Trigonal Os2AuZn4Ga from first principles

This crystal was derived from Os2CdZn4Ga (R-3m; itself made from Fe2CoGa by substitution) by replacing Cd by Au.

Method
GPAW relaxed the cell in PBE, with GPAW's PBE PAW data sets, plane waves to 550 eV, Gaussian smearing of 0.1 eV. A copy was also relaxed with the machine-learned potential PET-OMAD-S.

Computing times, on virtual CPUs of a shared server
Method | k-points | One run
PBE (GPAW) | 10×10×10 | 3.6 min on 8 CPUs
PET-OMAD-S | n/a | under 1 s on 1 CPU
One run is the wall time to compute the 8-atom cell from scratch, at fixed geometry with those k-points, plus any analysis of its bands, orbitals and charges, which differs between methods.

A machine-learned potential finds that this structure, once disturbed, distorts and gains at least 150 meV per atom. The density of states is a broadened average over interpolated bands, and can be 20% or more from the value at the Fermi level itself.

Structure
The crystal is trigonal (R-3m). Its primitive cell in POSCAR format:
Os2AuZn4Ga
1.0
-4.3568 0 0
2.1784 -3.7731 0
2.1784 1.2577 7.1258
Zn Ga Au Os
4 1 1 2
Direct
0.752 0.376 0.1281
0.248 0.624 0.8719
0.7485 0.8742 0.6227
0.2515 0.1258 0.3773
0 0 0
0 0.5 0.5
0.5076 0.2538 0.7614
0.4924 0.7462 0.2386

Properties
Method | Formation energy (eV/atom) | Volume per atom (Å³) | Density of states at E_F (states/eV per atom)
PBE | 0.256 | 14.64 | 0.37
PET-OMAD-S | 0.261 | 14.00 | n/a

It has no band gap in PBE, and the states at the Fermi level are mainly Os d.

Stability
At 0 K, PET-OMAD-S finds it unstable against strain. In PBE it is unstable against its elements.